Trigonal SnZrS2 from first principles

This crystal was modelled from HfZrS2 (R-3m; itself made from ZrN by substitution) by replacing Hf by Sn.

Structure relaxed by PBEsol in the program VASP. Relaxed separately: the machine-learned potential PET-OMat-S.

Computing times, on virtual CPUs of a shared server
Method | k-points | One run
PBEsol (VASP) | 11×11×11 | 3.4 min on 1 CPU
PET-OMat-S | n/a | under 1 s on 1 CPU
One run is the wall time to compute the 4-atom cell from scratch, at fixed geometry with those k-points, plus any analysis of its bands, orbitals and charges, which differs between methods.

The cell's proportions changed by 47% as it relaxed. A machine-learned potential finds that this structure, once disturbed, distorts and gains at least 105 meV per atom. The density of states is a broadened average over interpolated bands, and can be 20% or more from the value at the Fermi level itself. The formation energy's elemental references include the S8 molecule. The Fermi velocity is from interpolated bands, which at times puts it 10 to 20% too low.

The crystal is trigonal (R-3m). Its primitive cell in POSCAR format:
SnZrS2
1.0
-3.4636 0 0
1.7318 -2.9996 0
1.7318 0.9999 8.2721
S Zr Sn
2 1 1
Direct
0.4616 0.2308 0.6924
0.5384 0.7692 0.3076
0 0.5 0.5
0 0 0

Formation energy (eV/atom): PBEsol gives −1.094, PET-OMat-S gives −1.032
Volume per atom (Å³): PBEsol gives 21.49, PET-OMat-S gives 23.17
Density of states at E_F (states/eV per atom): PBEsol gives 0.56
Mean Fermi velocity (10⁵ m/s): PBEsol gives 5.5

It has no band gap in PBEsol, and the states at the Fermi level are mainly Zr d and Sn p.

At 0 K, PET-OMat-S finds it unstable against strain.